Relaxed structures: SrCa3Hg2Sn2

A uniaxial stress strained SrCa3Hg2Sn2 along [001]. Positive strain is tensile. The atoms and the rest of the lattice relaxed, so that the only stress is the imposed one.

SrCa3Hg2Sn2 (P-4m2), -1.5% uniaxial strain along [001], relaxed in PBE:
{"group": "P-4m2", "cell": {"a": 5.55, "c": 7.617}, "sites": [["Ca", "1b", 0.5, 0.5, 0], ["Ca", "1c", 0.5, 0.5, 0.5], ["Ca", "1d", 0, 0, 0.5], ["Hg", "2g", 0, 0.5, 0.7384], ["Sn", "2g", 0, 0.5, 0.2601], ["Sr", "1a", 0, 0, 0]]}

SrCa3Hg2Sn2 (P-4m2), +1.5% uniaxial strain along [001], relaxed in PBE:
{"group": "P-4m2", "cell": {"a": 5.521, "c": 7.849}, "sites": [["Ca", "1b", 0.5, 0.5, 0], ["Ca", "1c", 0.5, 0.5, 0.5], ["Ca", "1d", 0, 0, 0.5], ["Hg", "2g", 0, 0.5, 0.7387], ["Sn", "2g", 0, 0.5, 0.2598], ["Sr", "1a", 0, 0, 0]]}

SrCa3Hg2Sn2 (P-4m2), +3% uniaxial strain along [001], relaxed in PBE:
{"group": "P-4m2", "cell": {"a": 5.505, "c": 7.965}, "sites": [["Ca", "1b", 0.5, 0.5, 0], ["Ca", "1c", 0.5, 0.5, 0.5], ["Ca", "1d", 0, 0, 0.5], ["Hg", "2g", 0, 0.5, 0.739], ["Sn", "2g", 0, 0.5, 0.2595], ["Sr", "1a", 0, 0, 0]]}

SrCa3Hg2Sn2 (P-4m2), +3% uniaxial strain along [001], other dimensions held, relaxed in PBE:
{"group": "P-4m2", "cell": {"a": 5.535, "c": 7.965}, "sites": [["Ca", "1b", 0.5, 0.5, 0], ["Ca", "1c", 0.5, 0.5, 0.5], ["Ca", "1d", 0, 0, 0.5], ["Hg", "2g", 0, 0.5, 0.7389], ["Sn", "2g", 0, 0.5, 0.2596], ["Sr", "1a", 0, 0, 0]]}
